Computed properties of KLi7O4 (P-43m)

This crystal was derived from Li2O (Fm-3m) by replacing 12.5% of the Li by Na in an ordered pattern, then replacing Na by K.

The geometry is from PBE (VASP, 520 eV cutoff) under symmetry constraints. Single-point runs followed with the hybrid HSE06@PBE (GPAW). Values from the machine-learned potential MACE-MPA-0 and rSCAN (GPAW) follow a separate relaxation.

Computing times, on virtual CPUs of a shared server
Method | k-points | One run
PBE (VASP) | 5×5×5 | not given
rSCAN (GPAW) | 5×5×5 | 1.8 min on 2 CPUs
HSE06@PBE (GPAW) | 3×3×3 | 44 s on 2 CPUs
MACE-MPA-0 | n/a | under 1 s on 1 CPU
One run is the wall time to compute the 12-atom cell from scratch, at fixed geometry with those k-points, plus any analysis of its bands, orbitals and charges, which differs between methods.

A machine-learned potential finds that this structure, once disturbed, distorts and gains at least 120 meV per atom.

Property | PBE | HSE06@PBE | MACE-MPA-0 | rSCAN
Band gap (eV) | 3.88 | 5.45 | n/a | 4.55
Formation energy (eV/atom) | −1.545 | n/a | −1.613 | −1.636
Volume per atom (Å³) | 10.25 | n/a | 10.18 | 10.05
Harmonic-mean electron mass (m_e) | 0.593 | n/a | n/a | 0.605
Harmonic-mean hole mass (m_e) | 3.40 | n/a | n/a | 3.30
Mean electronic permittivity | 3.12 | n/a | n/a | n/a

In PBE the gap is indirect; the valence edge is mainly O p; the conduction edge is mainly Li s and O s.

At 0 K, PBE finds it unstable, with imaginary vibration at the zone centre (down to 134i cm⁻¹).

The crystal is cubic (P-43m). Its primitive cell in fractional coordinates:
a, b, c = 4.973, 4.973, 4.973 Å; α, β, γ = 90°, 90°, 90°
K 0.75 0.25 0.75
Li 0.25 0.75 0.75
Li 0.25 0.25 0.25
Li 0.75 0.75 0.25
Li 0.25 0.75 0.25
Li 0.75 0.25 0.25
Li 0.75 0.75 0.75
Li 0.25 0.25 0.75
O 0.0235 0.9765 0.0235
O 0.4765 0.5235 0.0235
O 0.4765 0.9765 0.4765
O 0.0235 0.5235 0.4765